Mg3Au2Zn2 (Cmmm)

The starting structure is a calculated one from the Alexandria database (agm005561932).

Method
We optimised the atoms and lattice with plane-wave r2SCAN in our DFT code, keeping the symmetry. For comparison we relaxed it with PBEsol (our DFT code), the machine-learned potential PET-MAD-S 1.6 and optPBE-vdW (VASP).

Computing times, on virtual CPUs of a shared AMD EPYC server
Method | k-points | One run
r2SCAN (our DFT code) | 13×10×10 | 2.3 min on 1 CPU
r2SCAN (VASP) | 13×10×10 | not given
PBEsol (our DFT code) | 13×10×10 | 85 s on 1 CPU
optPBE-vdW (VASP) | 13×10×10 | not given
r2SCAN+SOC (our DFT code) | 13×10×10 | 84 s on 4 CPUs
HSE06 (our DFT code) | 12×10×10 | 58 s on 16 CPUs
PET-MAD-S 1.6 | n/a | under 1 s on 1 CPU
One run is the wall time to compute the 7-atom cell from scratch, at fixed geometry with those k-points, plus any analysis of its bands, orbitals and charges, which differs between methods.

optPBE-vdW is a nonlocal van der Waals functional whose exchange was fitted to molecular dimers. The density of states is a broadened average over interpolated bands, and can be 20% or more from the value at the Fermi level itself.

Structure
The crystal is orthorhombic (Cmmm). Its primitive cell in extended XYZ format, in Å:
7
Lattice="0 0 -3.0845 -4.0661 0 0 -2.0331 9.5481 0" pbc="T T T"
Mg 0 0 0
Mg -4.066 2.929 0
Mg -2.033 6.619 0
Zn -4.066 5.446 -1.542
Zn -2.033 4.102 -1.542
Au -4.066 8.084 -1.542
Au -2.033 1.464 -1.542

Properties
Property | r2SCAN | PBEsol | PET-MAD-S 1.6 | optPBE-vdW
Formation energy (eV/atom) | −0.343 | −0.339 | −0.360 | −0.360
Volume per atom (Å³) | 17.11 | 16.89 | 17.10 | 17.88
Bulk modulus (GPa) | n/a | 81 | 76 | n/a
Density of states at E_F (states/eV per atom) | 0.26 | 0.28 | n/a | 0.29
Shear modulus (GPa) | n/a | 32 | 30 | n/a
Debye temperature from elasticity (K) | n/a | 255 | 248 | n/a
Highest phonon at Γ (cm⁻¹) | n/a | 296 | 290 | n/a

It has no band gap in r2SCAN. It has none in HSE06 either.

Stability
At 0 K, PBEsol finds no imaginary vibration at the zone centre, though PET-MAD-S 1.6 finds a vibration that is very soft or unstable.